Relaxed structures: NbPtCu4

One point defect at a time was put into NbPtCu4: Cu vacancy; Pt vacancy. The perfect cell has 24 atoms. Its lattice was held, and the atoms relaxed.

A neutral Cu vacancy in NbPtCu4 (F-43m), 24-atom cell, relaxed in r2SCAN:
{"group": "R3m", "cell": {"a": 9.554, "c": 11.702}, "sites": [["Cu", "9b", 0.0824, 0.1649, 0.5285], ["Cu", "9b", 0.1658, 0.0829, 0.2216], ["Cu", "9b", 0.1667, 0.3333, 0.7087], ["Cu", "18c", 0.0002, 0.2503, 0.875], ["Nb", "3a", 0, 0, 0.0048], ["Nb", "9b", 0.1707, 0.3415, 0.3314], ["Pt", "3a", 0, 0, 0.7435], ["Pt", "9b", 0.0083, 0.5041, 0.7519]]}

A neutral Cu vacancy in NbPtCu4 (F-43m), 24-atom cell, relaxed in PBEsol:
{"group": "R3m", "cell": {"a": 9.511, "c": 11.649}, "sites": [["Cu", "9b", 0, 0.5, 0.3754], ["Cu", "9b", 0.0825, 0.1649, 0.5279], ["Cu", "9b", 0.1657, 0.0829, 0.2223], ["Cu", "18c", 0.0002, 0.2503, 0.875], ["Nb", "3a", 0, 0, 0.0049], ["Nb", "9b", 0.1709, 0.3417, 0.3312], ["Pt", "3a", 0, 0, 0.7437], ["Pt", "9b", 0.0086, 0.5043, 0.752]]}

A neutral Pt vacancy in NbPtCu4 (F-43m), 24-atom cell, relaxed in r2SCAN:
{"group": "P-43m", "cell": {"a": 6.756}, "sites": [["Cu", "4e", 0.3741, 0.3741, 0.3741], ["Cu", "12i", 0.1239, 0.1239, 0.3725], ["Nb", "4e", 0.2522, 0.2522, 0.7478], ["Pt", "3c", 0, 0.5, 0.5]]}

A neutral Pt vacancy in NbPtCu4 (F-43m), 24-atom cell, relaxed in PBEsol:
{"group": "P-43m", "cell": {"a": 6.725}, "sites": [["Cu", "4e", 0.3741, 0.3741, 0.3741], ["Cu", "12i", 0.124, 0.124, 0.3727], ["Nb", "4e", 0.2525, 0.2525, 0.7475], ["Pt", "3c", 0, 0.5, 0.5]]}
